Relaxed structures: Ni4Cu3Zn

In Ni4Cu3Zn, one Zn atom in 4 was replaced by Al, Ga or In. All runs used one cell of 32 atoms, in which the atoms and the lattice relaxed.

Ni4Cu3Zn (I4/mmm), relaxed in r2SCAN+SOC:
{"group": "I4/mmm", "cell": {"a": 3.97, "c": 11.214}, "sites": [["Cu", "2a", 0, 0, 0], ["Cu", "4e", 0, 0, 0.2487], ["Ni", "8g", 0, 0.5, 0.1259], ["Zn", "2b", 0, 0, 0.5]]}

Ni4Cu3Zn (I4/mmm), relaxed in HSEsol:
{"group": "I4/mmm", "cell": {"a": 3.946, "c": 11.176}, "sites": [["Cu", "2a", 0, 0, 0], ["Cu", "4e", 0, 0, 0.249], ["Ni", "8g", 0, 0.5, 0.1254], ["Zn", "2b", 0, 0, 0.5]]}

Ni4Cu3Zn (I4/mmm), relaxed in HSE06:
{"group": "I4/mmm", "cell": {"a": 3.998, "c": 11.309}, "sites": [["Cu", "2a", 0, 0, 0], ["Cu", "4e", 0, 0, 0.249], ["Ni", "8g", 0, 0.5, 0.1253], ["Zn", "2b", 0, 0, 0.5]]}

Al substituting for Zn in Ni4Cu3Zn (I4/mmm), 1 in 4, relaxed in r2SCAN:
{"group": "I4/mmm", "cell": {"a": 5.614, "c": 22.415}, "sites": [["Al", "2a", 0, 0, 0], ["Cu", "4c", 0, 0.5, 0], ["Cu", "4e", 0, 0, 0.1258], ["Cu", "4e", 0, 0, 0.25], ["Cu", "4e", 0, 0, 0.3744], ["Cu", "8g", 0, 0.5, 0.1245], ["Ni", "16m", 0.2488, 0.2488, 0.0626], ["Ni", "16m", 0.2499, 0.2499, 0.313], ["Zn", "2b", 0, 0, 0.5], ["Zn", "4d", 0, 0.5, 0.25]]}

Al substituting for Zn in Ni4Cu3Zn (I4/mmm), 1 in 4, relaxed in PBEsol:
{"group": "I4/mmm", "cell": {"a": 5.605, "c": 22.332}, "sites": [["Al", "2a", 0, 0, 0], ["Cu", "4c", 0, 0.5, 0], ["Cu", "4e", 0, 0, 0.1258], ["Cu", "4e", 0, 0, 0.25], ["Cu", "4e", 0, 0, 0.3742], ["Cu", "8g", 0, 0.5, 0.1245], ["Ni", "16m", 0.2491, 0.2491, 0.0627], ["Ni", "16m", 0.2499, 0.2499, 0.1871], ["Zn", "2b", 0, 0, 0.5], ["Zn", "4d", 0, 0.5, 0.25]]}

Al substituting for Zn in Ni4Cu3Zn (I4/mmm), 1 in 4, relaxed in r2SCAN+SOC:
{"group": "I4/mmm", "cell": {"a": 5.614, "c": 22.423}, "sites": [["Al", "2a", 0, 0, 0], ["Cu", "4c", 0, 0.5, 0], ["Cu", "4e", 0, 0, 0.1258], ["Cu", "4e", 0, 0, 0.25], ["Cu", "4e", 0, 0, 0.3744], ["Cu", "8g", 0, 0.5, 0.1245], ["Ni", "16m", 0.2488, 0.2488, 0.0626], ["Ni", "16m", 0.2499, 0.2499, 0.3129], ["Zn", "2b", 0, 0, 0.5], ["Zn", "4d", 0, 0.5, 0.25]]}

Al substituting for Zn in Ni4Cu3Zn (I4/mmm), 1 in 4, relaxed in HSEsol:
{"group": "I4/mmm", "cell": {"a": 5.572, "c": 22.406}, "sites": [["Al", "2a", 0, 0, 0], ["Cu", "4c", 0, 0.5, 0], ["Cu", "4e", 0, 0, 0.1262], ["Cu", "4e", 0, 0, 0.2496], ["Cu", "4e", 0, 0, 0.3752], ["Cu", "8g", 0, 0.5, 0.1246], ["Ni", "16m", 0.2472, 0.2472, 0.0621], ["Ni", "16m", 0.2489, 0.2489, 0.3127], ["Zn", "2b", 0, 0, 0.5], ["Zn", "4d", 0, 0.5, 0.25]]}

Al substituting for Zn in Ni4Cu3Zn (I4/mmm), 1 in 4, relaxed in HSE06:
{"group": "I4/mmm", "cell": {"a": 5.639, "c": 22.699}, "sites": [["Al", "2a", 0, 0, 0], ["Cu", "4c", 0, 0.5, 0], ["Cu", "4e", 0, 0, 0.1263], ["Cu", "4e", 0, 0, 0.2494], ["Cu", "4e", 0, 0, 0.3756], ["Cu", "8g", 0, 0.5, 0.1245], ["Ni", "16m", 0.2463, 0.2463, 0.0619], ["Ni", "16m", 0.2485, 0.2485, 0.3127], ["Zn", "2b", 0, 0, 0.5], ["Zn", "4d", 0, 0.5, 0.25]]}

Ga substituting for Zn in Ni4Cu3Zn (I4/mmm), 1 in 4, relaxed in r2SCAN:
{"group": "I4/mmm", "cell": {"a": 5.616, "c": 22.418}, "sites": [["Cu", "4c", 0, 0.5, 0], ["Cu", "4e", 0, 0, 0.1269], ["Cu", "4e", 0, 0, 0.2494], ["Cu", "4e", 0, 0, 0.3751], ["Cu", "8g", 0, 0.5, 0.1245], ["Ga", "2a", 0, 0, 0], ["Ni", "16m", 0.2481, 0.2481, 0.0627], ["Ni", "16m", 0.2485, 0.2485, 0.3129], ["Zn", "2b", 0, 0, 0.5], ["Zn", "4d", 0, 0.5, 0.25]]}

Ga substituting for Zn in Ni4Cu3Zn (I4/mmm), 1 in 4, relaxed in PBEsol:
{"group": "I4/mmm", "cell": {"a": 5.606, "c": 22.344}, "sites": [["Cu", "4c", 0, 0.5, 0], ["Cu", "4e", 0, 0, 0.1269], ["Cu", "4e", 0, 0, 0.2494], ["Cu", "4e", 0, 0, 0.375], ["Cu", "8g", 0, 0.5, 0.1245], ["Ga", "2a", 0, 0, 0], ["Ni", "16m", 0.2481, 0.2481, 0.0628], ["Ni", "16m", 0.2485, 0.2485, 0.3129], ["Zn", "2b", 0, 0, 0.5], ["Zn", "4d", 0, 0.5, 0.25]]}

Ga substituting for Zn in Ni4Cu3Zn (I4/mmm), 1 in 4, relaxed in r2SCAN+SOC:
{"group": "I4/mmm", "cell": {"a": 5.617, "c": 22.426}, "sites": [["Cu", "4c", 0, 0.5, 0], ["Cu", "4e", 0, 0, 0.1269], ["Cu", "4e", 0, 0, 0.2493], ["Cu", "4e", 0, 0, 0.3751], ["Cu", "8g", 0, 0.5, 0.1245], ["Ga", "2a", 0, 0, 0], ["Ni", "16m", 0.248, 0.248, 0.0627], ["Ni", "16m", 0.2484, 0.2484, 0.3129], ["Zn", "2b", 0, 0, 0.5], ["Zn", "4d", 0, 0.5, 0.25]]}

Ga substituting for Zn in Ni4Cu3Zn (I4/mmm), 1 in 4, relaxed in HSEsol:
{"group": "I4/mmm", "cell": {"a": 5.577, "c": 22.392}, "sites": [["Cu", "4c", 0, 0.5, 0], ["Cu", "4e", 0, 0, 0.127], ["Cu", "4e", 0, 0, 0.249], ["Cu", "4e", 0, 0, 0.3757], ["Cu", "8g", 0, 0.5, 0.1247], ["Ga", "2a", 0, 0, 0], ["Ni", "16m", 0.2469, 0.2469, 0.0623], ["Ni", "16m", 0.2477, 0.2477, 0.3127], ["Zn", "2b", 0, 0, 0.5], ["Zn", "4d", 0, 0.5, 0.25]]}

Ga substituting for Zn in Ni4Cu3Zn (I4/mmm), 1 in 4, relaxed in HSE06:
{"group": "I4/mmm", "cell": {"a": 5.644, "c": 22.697}, "sites": [["Cu", "4c", 0, 0.5, 0], ["Cu", "4e", 0, 0, 0.127], ["Cu", "4e", 0, 0, 0.2491], ["Cu", "4e", 0, 0, 0.3758], ["Cu", "8g", 0, 0.5, 0.1246], ["Ga", "2a", 0, 0, 0], ["Ni", "16m", 0.2466, 0.2466, 0.0622], ["Ni", "16m", 0.2477, 0.2477, 0.3126], ["Zn", "2b", 0, 0, 0.5], ["Zn", "4d", 0, 0.5, 0.25]]}

In substituting for Zn in Ni4Cu3Zn (I4/mmm), 1 in 4, relaxed in r2SCAN:
{"group": "I4/mmm", "cell": {"a": 5.647, "c": 22.577}, "sites": [["Cu", "4c", 0, 0.5, 0], ["Cu", "4e", 0, 0, 0.1253], ["Cu", "4e", 0, 0, 0.2519], ["Cu", "4e", 0, 0, 0.3689], ["Cu", "8g", 0, 0.5, 0.1262], ["In", "2a", 0, 0, 0], ["Ni", "16m", 0.2396, 0.2396, 0.434], ["Ni", "16m", 0.2452, 0.2452, 0.1881], ["Zn", "2b", 0, 0, 0.5], ["Zn", "4d", 0, 0.5, 0.25]]}

In substituting for Zn in Ni4Cu3Zn (I4/mmm), 1 in 4, relaxed in PBEsol:
{"group": "I4/mmm", "cell": {"a": 5.632, "c": 22.518}, "sites": [["Cu", "4c", 0, 0.5, 0], ["Cu", "4e", 0, 0, 0.1251], ["Cu", "4e", 0, 0, 0.2521], ["Cu", "4e", 0, 0, 0.3688], ["Cu", "8g", 0, 0.5, 0.1262], ["In", "2a", 0, 0, 0], ["Ni", "16m", 0.2396, 0.2396, 0.434], ["Ni", "16m", 0.2448, 0.2448, 0.188], ["Zn", "2b", 0, 0, 0.5], ["Zn", "4d", 0, 0.5, 0.25]]}

In substituting for Zn in Ni4Cu3Zn (I4/mmm), 1 in 4, relaxed in r2SCAN+SOC:
{"group": "I4/mmm", "cell": {"a": 5.647, "c": 22.586}, "sites": [["Cu", "4c", 0, 0.5, 0], ["Cu", "4e", 0, 0, 0.1253], ["Cu", "4e", 0, 0, 0.2518], ["Cu", "4e", 0, 0, 0.369], ["Cu", "8g", 0, 0.5, 0.1263], ["In", "2a", 0, 0, 0], ["Ni", "16m", 0.2397, 0.2397, 0.434], ["Ni", "16m", 0.2454, 0.2454, 0.1881], ["Zn", "2b", 0, 0, 0.5], ["Zn", "4d", 0, 0.5, 0.25]]}

In substituting for Zn in Ni4Cu3Zn (I4/mmm), 1 in 4, relaxed in HSEsol:
{"group": "I4/mmm", "cell": {"a": 5.611, "c": 22.505}, "sites": [["Cu", "4c", 0, 0.5, 0], ["Cu", "4e", 0, 0, 0.1253], ["Cu", "4e", 0, 0, 0.2516], ["Cu", "4e", 0, 0, 0.3696], ["Cu", "8g", 0, 0.5, 0.1263], ["In", "2a", 0, 0, 0], ["Ni", "16m", 0.2407, 0.2407, 0.4345], ["Ni", "16m", 0.2459, 0.2459, 0.1882], ["Zn", "2b", 0, 0, 0.5], ["Zn", "4d", 0, 0.5, 0.25]]}

In substituting for Zn in Ni4Cu3Zn (I4/mmm), 1 in 4, relaxed in HSE06:
{"group": "I4/mmm", "cell": {"a": 5.681, "c": 22.792}, "sites": [["Cu", "4c", 0, 0.5, 0], ["Cu", "4e", 0, 0, 0.1253], ["Cu", "4e", 0, 0, 0.2516], ["Cu", "4e", 0, 0, 0.3697], ["Cu", "8g", 0, 0.5, 0.1263], ["In", "2a", 0, 0, 0], ["Ni", "16m", 0.2408, 0.2408, 0.4346], ["Ni", "16m", 0.2461, 0.2461, 0.1883], ["Zn", "2b", 0, 0, 0.5], ["Zn", "4d", 0, 0.5, 0.25]]}
